Relaxed structures: Hf2ZrS3Se3

Sheets with different numbers of (0001) layers were taken from layered Hf2ZrS3Se3, stacked as in the bulk. Each sheet stands free in vacuum, and its atoms and in-plane lattice relaxed.

Hf2ZrS3Se3 (P31m), relaxed in rVV10 (our DFT code):
{"group": "P31m", "cell": {"a": 6.478, "c": 6.026}, "sites": [["Hf", "2b", "1/3", "2/3", 0.0126], ["S", "3c", 0, 0.337, 0.2457], ["Se", "3c", 0, 0.6656, 0.7406], ["Zr", "1a", 0, 0, 0.0157]]}

A sheet of Hf2ZrS3Se3 (P31m), 1 layer, relaxed in HSE06+D3 (VASP):
9
Lattice="6.3982 0 0 -3.1991 5.541 0 0 0 16.0439" pbc="T T F"
S 4.239 0 6.522
S 1.08 1.87 6.522
S -2.119 3.671 6.522
Zr 0 0 7.893
Hf 3.199 1.847 7.913
Hf 0 3.694 7.913
Se 2.141 0 9.514
Se -1.071 1.855 9.514
Se 2.128 3.686 9.514

A sheet of Hf2ZrS3Se3 (P31m), 1 layer, relaxed in rVV10 (our DFT code):
9
Lattice="6.4828 0 0 -3.2414 5.6143 0 0 0 16.0439" pbc="T T F"
S 4.298 0 6.503
S 1.093 1.892 6.503
S -2.149 3.722 6.503
Zr 0 0 7.883
Hf 3.241 1.871 7.905
Hf 0 3.743 7.905
Se 2.167 0 9.543
Se -1.084 1.877 9.543
Se 2.158 3.737 9.543

A sheet of Hf2ZrS3Se3 (P31m), 1 layer, relaxed in r2SCAN+D3(BJ) (our DFT code):
9
Lattice="6.4252 0 0 -3.2126 5.5644 0 0 0 16.0439" pbc="T T F"
S 4.257 0 6.522
S 1.084 1.878 6.522
S -2.128 3.687 6.522
Zr 0 0 7.892
Hf 3.213 1.855 7.912
Hf 0 3.71 7.912
Se 2.15 0 9.516
Se -1.075 1.862 9.516
Se 2.137 3.702 9.516

A sheet of Hf2ZrS3Se3 (P31m), 2 layers, relaxed in HSE06+D3 (VASP):
18
Lattice="6.3955 0 0 -3.1978 5.5387 0 0 0 22.0702" pbc="T T F"
S 4.237 0 6.419
S 1.079 1.869 6.419
S -2.119 3.67 6.419
Zr 0 0 7.794
Hf 3.198 1.846 7.811
Hf 0 3.692 7.811
Se 2.141 0 9.411
Se -1.071 1.854 9.411
Se 2.127 3.685 9.411
S 4.237 0 12.651
S 1.079 1.869 12.651
S -2.119 3.669 12.651
Zr 0 0 14.021
Hf 3.198 1.846 14.041
Hf 0 3.692 14.041
Se 2.141 0 15.643
Se -1.07 1.854 15.643
Se 2.127 3.685 15.643

A sheet of Hf2ZrS3Se3 (P31m), 2 layers, relaxed in rVV10 (our DFT code):
18
Lattice="6.4801 0 0 -3.24 5.6119 0 0 0 22.0702" pbc="T T F"
S 4.296 0 6.492
S 1.092 1.891 6.492
S -2.148 3.721 6.492
Zr 0 0 7.876
Hf 3.24 1.871 7.894
Hf 0 3.741 7.894
Se 2.167 0 9.534
Se -1.083 1.876 9.534
Se 2.157 3.735 9.534
S 4.296 0 12.536
S 1.092 1.891 12.536
S -2.148 3.721 12.536
Zr 0 0 13.92
Hf 3.24 1.871 13.942
Hf 0 3.741 13.942
Se 2.167 0 15.58
Se -1.083 1.877 15.58
Se 2.157 3.735 15.58

A sheet of Hf2ZrS3Se3 (P31m), 2 layers, relaxed in r2SCAN+D3(BJ) (our DFT code):
18
Lattice="6.4187 0 0 -3.2094 5.5588 0 0 0 22.0702" pbc="T T F"
S 4.253 0 6.506
S 1.083 1.875 6.506
S -2.127 3.683 6.506
Zr 0 0 7.881
Hf 3.209 1.853 7.897
Hf 0 3.706 7.897
Se 2.149 0 9.501
Se -1.074 1.861 9.501
Se 2.135 3.698 9.501
S 4.252 0 12.562
S 1.083 1.876 12.562
S -2.126 3.683 12.562
Zr 0 0 13.932
Hf 3.209 1.853 13.954
Hf 0 3.706 13.954
Se 2.148 0 15.557
Se -1.074 1.86 15.557
Se 2.135 3.699 15.557

A sheet of Hf2ZrS3Se3 (P31m), 3 layers, relaxed in HSE06+D3 (VASP):
27
Lattice="6.3923 0 0 -3.1962 5.5359 0 0 0 28.0966" pbc="T T F"
S 4.235 0 6.401
S 1.079 1.868 6.401
S -2.118 3.668 6.401
Zr 0 0 7.776
Hf 3.196 1.845 7.792
Hf 0 3.691 7.792
Se 2.14 0 9.392
Se -1.07 1.853 9.392
Se 2.126 3.683 9.392
S 4.235 0 12.55
S 1.079 1.868 12.55
S -2.117 3.668 12.55
Zr 0 0 13.921
Hf 3.196 1.845 13.939
Hf 0 3.691 13.939
Se 2.14 0 15.536
Se -1.07 1.853 15.536
Se 2.126 3.683 15.536
S 4.235 0 18.697
S 1.079 1.869 18.697
S -2.117 3.667 18.697
Zr 0 0 20.066
Hf 3.196 1.845 20.087
Hf 0 3.691 20.087
Se 2.139 0 21.688
Se -1.07 1.853 21.688
Se 2.127 3.683 21.688

A sheet of Hf2ZrS3Se3 (P31m), 3 layers, relaxed in rVV10 (our DFT code):
27
Lattice="6.4798 0 0 -3.2399 5.6117 0 0 0 28.0966" pbc="T T F"
S 4.296 0 6.5
S 1.092 1.891 6.5
S -2.148 3.721 6.5
Zr 0 0 7.885
Hf 3.24 1.871 7.902
Hf 0 3.741 7.902
Se 2.167 0 9.542
Se -1.083 1.876 9.542
Se 2.157 3.735 9.542
S 4.296 0 12.527
S 1.092 1.891 12.527
S -2.148 3.721 12.527
Zr 0 0 13.913
Hf 3.24 1.871 13.931
Hf 0 3.741 13.931
Se 2.167 0 15.57
Se -1.083 1.877 15.57
Se 2.156 3.735 15.57
S 4.296 0 18.554
S 1.092 1.891 18.554
S -2.148 3.721 18.554
Zr 0 0 19.938
Hf 3.24 1.871 19.96
Hf 0 3.741 19.96
Se 2.167 0 21.598
Se -1.083 1.876 21.598
Se 2.157 3.735 21.598

A sheet of Hf2ZrS3Se3 (P31m), 3 layers, relaxed in r2SCAN+D3(BJ) (our DFT code):
27
Lattice="6.4165 0 0 -3.2083 5.5569 0 0 0 28.0966" pbc="T T F"
S 4.252 0 6.501
S 1.082 1.875 6.501
S -2.126 3.682 6.501
Zr 0 0 7.877
Hf 3.208 1.852 7.892
Hf 0 3.705 7.892
Se 2.148 0 9.496
Se -1.074 1.86 9.496
Se 2.134 3.697 9.496
S 4.251 0 12.548
S 1.083 1.875 12.548
S -2.126 3.682 12.548
Zr 0 0 13.92
Hf 3.208 1.852 13.939
Hf 0 3.705 13.939
Se 2.148 0 15.541
Se -1.074 1.86 15.541
Se 2.134 3.697 15.541
S 4.251 0 18.593
S 1.083 1.875 18.593
S -2.126 3.682 18.593
Zr 0 0 19.963
Hf 3.208 1.852 19.985
Hf 0 3.705 19.985
Se 2.147 0 21.588
Se -1.074 1.86 21.588
Se 2.135 3.697 21.588
